Computed properties of Ca2CdNSb (P4/mmm)

This crystal was derived from Ca2ZnNSb (P4/mmm) by replacing Zn by Cd.

Method
The geometry is from r2SCAN (our DFT code, 500 eV cutoff) under symmetry constraints. Values from the hybrid HSE06 (our DFT code), PBEsol (our DFT code) and the machine-learned potential PET-MAD-S 1.6 follow a separate relaxation.

Computing times, on virtual CPUs of a shared Intel Xeon server
Method | k-points | One run
r2SCAN (our DFT code) | 7×7×9 | 52 s on 1 CPU
r2SCAN (VASP) | 7×7×9 | not given
PBEsol (our DFT code) | 7×7×9 | 46 s on 1 CPU
SCAN (VASP) | 7×7×9 | not given
HSE12 (our DFT code) | 6×6×7 | 95 s on 2 CPUs
HSE06 (our DFT code) | 6×6×7 | 94 s on 2 CPUs
PET-MAD-S 1.6 | n/a | under 1 s on 1 CPU
One run is the wall time to compute the 5-atom cell from scratch, at fixed geometry with those k-points, plus any analysis of its bands, orbitals and charges, which differs between methods.

HSE06 tends to make a metal's bands too wide and its moments too large, so a GGA is often nearer to measurement. The density of states is a broadened average over interpolated bands, and can be 20% or more from the value at the Fermi level itself.

Structure
{"space_group": "P4/mmm (No. 123)", "abc_angstrom": [4.899, 4.899, 4.483], "angles": [90, 90, 90], "sites": [["N", "1b", 0, 0, 0.5], ["Ca", "2e", 0, 0.5, 0.5], ["Cd", "1a", 0, 0, 0], ["Sb", "1c", 0.5, 0.5, 0]]}

Properties
Property | r2SCAN | HSE06 | PBEsol | PET-MAD-S 1.6
Formation energy (eV/atom) | −0.863 | −0.742 | −0.764 | −0.897
Volume per atom (Å³) | 21.52 | 21.53 | 20.90 | 21.45
Bulk modulus (GPa) | n/a | 67 | 68 | 64
Density of states at E_F (states/eV per atom) | 0.08 | 0.06 | 0.10 | n/a
Shear modulus (GPa) | n/a | 49 | 47 | 44
Debye temperature from elasticity (K) | n/a | 366 | 358 | 349
Highest phonon at Γ (cm⁻¹) | 467 | 466 | 463 | 462

It has no band gap in r2SCAN, and the states at the Fermi level are mainly Sb p and N p. It has none in HSE12 or HSE06 either.

Stability
At 0 K, r2SCAN finds no imaginary vibration at the zone centre, though PET-MAD-S 1.6 finds it unstable, with imaginary vibration in a supercell of 80 atoms (down to 30i cm⁻¹).